Relaxed structures: Lu2ScAlO6

In Lu2ScAlO6, every Lu atom was replaced by Ga, Y, In or La. Each began in the structure of Lu2ScAlO6, and the atoms and the lattice relaxed within its symmetry.

Lu2ScAlO6 (C2/m), relaxed in vdW-DF2 (VASP):
{"group": "C2/m", "cell": {"a": 9.509, "b": 5.493, "c": 5.412, "beta": 122.89}, "sites": [["Al", "2c", 0, 0, 0.5], ["Lu", "4i", 0.2471, 0.5, 0.7145], ["O", "4i", 0.2397, 0, 0.8658], ["O", "8j", 0.0703, 0.241, 0.3345], ["Sc", "2b", 0, 0.5, 0]]}

Lu2ScAlO6 (C2/m), relaxed in CAM-B3LYP (our DFT code):
{"group": "C2/m", "cell": {"a": 9.296, "b": 5.372, "c": 5.31, "beta": 122.96}, "sites": [["Al", "2c", 0, 0, 0.5], ["Lu", "4i", 0.2467, 0.5, 0.7152], ["O", "4i", 0.2394, 0, 0.8634], ["O", "8j", 0.0696, 0.2415, 0.3334], ["Sc", "2b", 0, 0.5, 0]]}

Lu2ScAlO6 (C2/m), relaxed in WC (SIESTA):
{"group": "C2/m", "cell": {"a": 9.259, "b": 5.352, "c": 5.321, "beta": 123.28}, "sites": [["Al", "2c", 0, 0, 0.5], ["Lu", "4i", 0.2467, 0.5, 0.7166], ["O", "4i", 0.2395, 0, 0.8631], ["O", "8j", 0.0699, 0.2426, 0.3327], ["Sc", "2b", 0, 0.5, 0]]}

Ga2ScAlO6 (C2/m), unstable to distortion according to a learned potential, relaxed in vdW-DF2 (VASP):
{"group": "C2/m", "cell": {"a": 9.3, "b": 5.491, "c": 5.002, "beta": 120.91}, "sites": [["Al", "2c", 0, 0, 0.5], ["Ga", "4i", 0.249, 0, 0.3096], ["O", "4i", 0.2426, 0, 0.931], ["O", "8j", 0.0902, 0.2386, 0.3574], ["Sc", "2b", 0, 0.5, 0]]}

Ga2ScAlO6 (C2/m), unstable to distortion according to a learned potential, relaxed in CAM-B3LYP (our DFT code):
{"group": "C2/m", "cell": {"a": 9.06, "b": 5.344, "c": 4.853, "beta": 120.55}, "sites": [["Al", "2c", 0, 0, 0.5], ["Ga", "4i", 0.2492, 0, 0.3145], ["O", "4i", 0.2415, 0, 0.9363], ["O", "8j", 0.093, 0.2397, 0.3605], ["Sc", "2b", 0, 0.5, 0]]}

Ga2ScAlO6 (C2/m), unstable to distortion according to a learned potential, relaxed in WC (SIESTA):
{"group": "C2/m", "cell": {"a": 9.084, "b": 5.362, "c": 4.901, "beta": 121.25}, "sites": [["Al", "2c", 0, 0, 0.5], ["Ga", "4i", 0.249, 0, 0.3072], ["O", "4i", 0.2409, 0, 0.9251], ["O", "8j", 0.0905, 0.2407, 0.3564], ["Sc", "2b", 0, 0.5, 0]]}

Y2ScAlO6 (C2/m), relaxed in vdW-DF2 (VASP):
{"group": "C2/m", "cell": {"a": 9.553, "b": 5.507, "c": 5.484, "beta": 123.48}, "sites": [["Al", "2c", 0, 0, 0.5], ["O", "4i", 0.2396, 0, 0.8557], ["O", "8j", 0.0649, 0.2413, 0.3287], ["Sc", "2b", 0, 0.5, 0], ["Y", "4i", 0.2468, 0.5, 0.7215]]}

Y2ScAlO6 (C2/m), relaxed in CAM-B3LYP (our DFT code):
{"group": "C2/m", "cell": {"a": 9.345, "b": 5.389, "c": 5.381, "beta": 123.54}, "sites": [["Al", "2c", 0, 0, 0.5], ["O", "4i", 0.2394, 0, 0.8537], ["O", "8j", 0.0644, 0.2417, 0.3277], ["Sc", "2b", 0, 0.5, 0], ["Y", "4i", 0.2466, 0.5, 0.7217]]}

Y2ScAlO6 (C2/m), relaxed in WC (SIESTA):
{"group": "C2/m", "cell": {"a": 9.317, "b": 5.379, "c": 5.393, "beta": 123.87}, "sites": [["Al", "2c", 0, 0, 0.5], ["O", "4i", 0.2397, 0, 0.8535], ["O", "8j", 0.0645, 0.2427, 0.3269], ["Sc", "2b", 0, 0.5, 0], ["Y", "4i", 0.2468, 0.5, 0.7231]]}

In2ScAlO6 (C2/m), relaxed in vdW-DF2 (VASP):
{"group": "C2/m", "cell": {"a": 9.533, "b": 5.598, "c": 5.311, "beta": 122.75}, "sites": [["Al", "2c", 0, 0, 0.5], ["In", "4i", 0.2495, 0.5, 0.7125], ["O", "4i", 0.24, 0, 0.8828], ["O", "8j", 0.0745, 0.2396, 0.3402], ["Sc", "2b", 0, 0.5, 0]]}

In2ScAlO6 (C2/m), relaxed in CAM-B3LYP (our DFT code):
{"group": "C2/m", "cell": {"a": 9.275, "b": 5.46, "c": 5.157, "beta": 122.47}, "sites": [["Al", "2c", 0, 0, 0.5], ["In", "4i", 0.2491, 0.5, 0.7083], ["O", "4i", 0.2397, 0, 0.8879], ["O", "8j", 0.0775, 0.2401, 0.3429], ["Sc", "2b", 0, 0.5, 0]]}

In2ScAlO6 (C2/m), relaxed in WC (SIESTA):
{"group": "C2/m", "cell": {"a": 9.295, "b": 5.46, "c": 5.222, "beta": 123.1}, "sites": [["Al", "2c", 0, 0, 0.5], ["In", "4i", 0.2494, 0.5, 0.7153], ["O", "4i", 0.2396, 0, 0.8785], ["O", "8j", 0.0739, 0.2413, 0.3381], ["Sc", "2b", 0, 0.5, 0]]}

La2ScAlO6 (C2/m), relaxed in HSE06 (our DFT code):
{"group": "C2/m", "cell": {"a": 9.558, "b": 5.513, "c": 5.561, "beta": 125.05}, "sites": [["Al", "2c", 0, 0, 0.5], ["La", "4i", 0.2483, 0.5, 0.7397], ["O", "4i", 0.2397, 0, 0.8203], ["O", "8j", 0.0439, 0.2415, 0.3057], ["Sc", "2b", 0, 0.5, 0]]}

La2ScAlO6 (C2/m), relaxed in PBEsol (our DFT code):
{"group": "C2/m", "cell": {"a": 9.526, "b": 5.496, "c": 5.554, "beta": 125.14}, "sites": [["Al", "2c", 0, 0, 0.5], ["La", "4i", 0.2483, 0.5, 0.7399], ["O", "4i", 0.2399, 0, 0.8214], ["O", "8j", 0.0445, 0.2419, 0.3061], ["Sc", "2b", 0, 0.5, 0]]}

La2ScAlO6 (C2/m), relaxed in vdW-DF2 (VASP):
{"group": "C2/m", "cell": {"a": 9.797, "b": 5.646, "c": 5.694, "beta": 125.09}, "sites": [["Al", "2c", 0, 0, 0.5], ["La", "4i", 0.2487, 0.5, 0.7414], ["O", "4i", 0.2396, 0, 0.8199], ["O", "8j", 0.0434, 0.241, 0.3055], ["Sc", "2b", 0, 0.5, 0]]}

La2ScAlO6 (C2/m), relaxed in CAM-B3LYP (our DFT code):
{"group": "C2/m", "cell": {"a": 9.59, "b": 5.527, "c": 5.576, "beta": 125.06}, "sites": [["Al", "2c", 0, 0, 0.5], ["La", "4i", 0.2483, 0.5, 0.7406], ["O", "4i", 0.2397, 0, 0.8183], ["O", "8j", 0.0427, 0.2413, 0.3045], ["Sc", "2b", 0, 0.5, 0]]}

La2ScAlO6 (C2/m), relaxed in WC (SIESTA):
{"group": "C2/m", "cell": {"a": 9.549, "b": 5.504, "c": 5.57, "beta": 125.23}, "sites": [["Al", "2c", 0, 0, 0.5], ["La", "4i", 0.2485, 0.5, 0.7416], ["O", "4i", 0.2403, 0, 0.8177], ["O", "8j", 0.0421, 0.2422, 0.3031], ["Sc", "2b", 0, 0.5, 0]]}

Ga2ScAlO6 (C2/m), held on the lattice of Lu2ScAlO6, relaxed in HSE06 (our DFT code):
{"group": "C2/m", "cell": {"a": 9.278, "b": 5.366, "c": 5.309, "beta": 123.06}, "sites": [["Al", "2c", 0, 0, 0.5], ["Ga", "4i", 0.2465, 0.5, 0.6841], ["O", "4i", 0.2485, 0, 0.9597], ["O", "8j", 0.0914, 0.2402, 0.3622], ["Sc", "2b", 0, 0.5, 0]]}

Ga2ScAlO6 (C2/m), held on the lattice of Lu2ScAlO6, relaxed in PBEsol (our DFT code):
{"group": "C2/m", "cell": {"a": 9.249, "b": 5.351, "c": 5.299, "beta": 123.14}, "sites": [["Al", "2c", 0, 0, 0.5], ["Ga", "4i", 0.2471, 0.5, 0.6873], ["O", "4i", 0.2472, 0, 0.9526], ["O", "8j", 0.0902, 0.2411, 0.3603], ["Sc", "2b", 0, 0.5, 0]]}

Ga2ScAlO6 (C2/m), held on the lattice of Lu2ScAlO6, relaxed in r2SCAN (our DFT code):
{"group": "C2/m", "cell": {"a": 9.271, "b": 5.364, "c": 5.309, "beta": 123.07}, "sites": [["Al", "2c", 0, 0, 0.5], ["Ga", "4i", 0.2467, 0.5, 0.6848], ["O", "4i", 0.2475, 0, 0.9572], ["O", "8j", 0.091, 0.2404, 0.3623], ["Sc", "2b", 0, 0.5, 0]]}

Ga2ScAlO6 (C2/m), held on the lattice of Lu2ScAlO6, relaxed in vdW-DF2 (VASP):
{"group": "C2/m", "cell": {"a": 9.51, "b": 5.493, "c": 5.412, "beta": 122.89}, "sites": [["Al", "2c", 0, 0, 0.5], ["Ga", "4i", 0.2472, 0.5, 0.6889], ["O", "4i", 0.2493, 0, 0.9515], ["O", "8j", 0.0891, 0.2393, 0.36], ["Sc", "2b", 0, 0.5, 0]]}

Ga2ScAlO6 (C2/m), held on the lattice of Lu2ScAlO6, relaxed in CAM-B3LYP (our DFT code):
{"group": "C2/m", "cell": {"a": 9.296, "b": 5.372, "c": 5.31, "beta": 122.96}, "sites": [["Al", "2c", 0, 0, 0.5], ["Ga", "4i", 0.2458, 0.5, 0.6818], ["O", "4i", 0.2489, 0.5, 0.0336], ["O", "8j", 0.092, 0.2394, 0.3634], ["Sc", "2b", 0, 0.5, 0]]}

Ga2ScAlO6 (C2/m), held on the lattice of Lu2ScAlO6, relaxed in WC (SIESTA):
{"group": "C2/m", "cell": {"a": 9.259, "b": 5.352, "c": 5.321, "beta": 123.28}, "sites": [["Al", "2c", 0, 0, 0.5], ["Ga", "4i", 0.2474, 0.5, 0.692], ["O", "4i", 0.2451, 0, 0.9429], ["O", "8j", 0.0889, 0.2424, 0.3579], ["Sc", "2b", 0, 0.5, 0]]}
